Crystal record: Ag3BiO4 (P1)

Ag3BiO4 was built from Cu3NbO4 (I-42m) by replacing Cu by Ag, then replacing Nb by Bi, then rearranging the Ag and Bi atoms into a pattern of space group P1.

The geometry is from PBEsol (our DFT code, 420 eV cutoff). Single-point runs followed with the hybrid HSE06 (our DFT code) and the hybrid HISS+SOC (our DFT code).

Computing times, on virtual CPUs of a shared Intel Xeon server
Method | k-points | One run
PBEsol (our DFT code) | 6×6×5 | 4 min on 2 CPUs
r2SCAN (VASP) | 6×6×5 | not given
mBEEF (VASP) | 6×6×5 | not given
HISS+SOC (our DFT code) | 6×6×5 | 27 min on 16 CPUs
HSE06 (our DFT code) | 6×6×5 | 5.6 min on 12 CPUs
One run is the wall time to compute the 16-atom cell from scratch, at fixed geometry with those k-points, plus any analysis of its bands, orbitals and charges, which differs between methods.

An atom moved by 1.2 Å as the cell relaxed, so its bonds may not be those that it was built with. HSE06 tends to make a metal's bands too wide and its moments too large, so a GGA is often nearer to measurement. HISS+SOC tends to make a metal's bands too wide and its moments too large, so a GGA is often nearer to measurement. HISS is a doubly range-separated hybrid on PBE, with exact exchange only at middle range. The density of states is a broadened average over interpolated bands, and can be 20% or more from the value at the Fermi level itself. In PBEsol another ordering, of space group Aem2, lies 39 meV/atom lower.

Property | Method and value
Formation energy (eV/atom) | PBEsol gives −0.339
Volume per atom (Å³) | PBEsol gives 14.37
Density of states within 0.4 eV of E_F (states/eV per atom) | PBEsol gives 0.50, HSE06 gives 0.30, HISS+SOC gives 0.27

It has no band gap in PBEsol, and the states at the Fermi level are mainly O p and Ag d. It has none in HISS+SOC or HSE06 either. In VASP, PBEsol gives a formation energy of −0.380 eV/atom. The machine-learned potential MACE-MPA-0 has no result, as it relaxes the crystal to another structure.

The crystal is triclinic (P1). Its primitive cell in POSCAR format:
Ag3BiO4
1.0
-2.4636 2.6434 -5.4833
2.2389 -2.3023 -5.2175
-4.3449 -4.5815 0.0541
O Ag Bi
8 6 2
Direct
0.2959 0.9259 0.8813
0.9133 0.3039 0.5722
0.8369 0.9141 0.8301
0.3868 0.3304 0.1737
0.7395 0.5053 0.0803
0.39 0.8488 0.4286
0.2189 0.5173 0.6772
0.9018 0.862 0.3279
0.9967 0.0875 0.0894
0.6019 0.3933 0.4041
0.4983 0.0837 0.6639
0.1126 0.3852 0.3536
0.9753 0.5117 0.8771
0.4908 0.494 0.8739
0.5619 0.9228 0.1642
0.0792 0.914 0.6023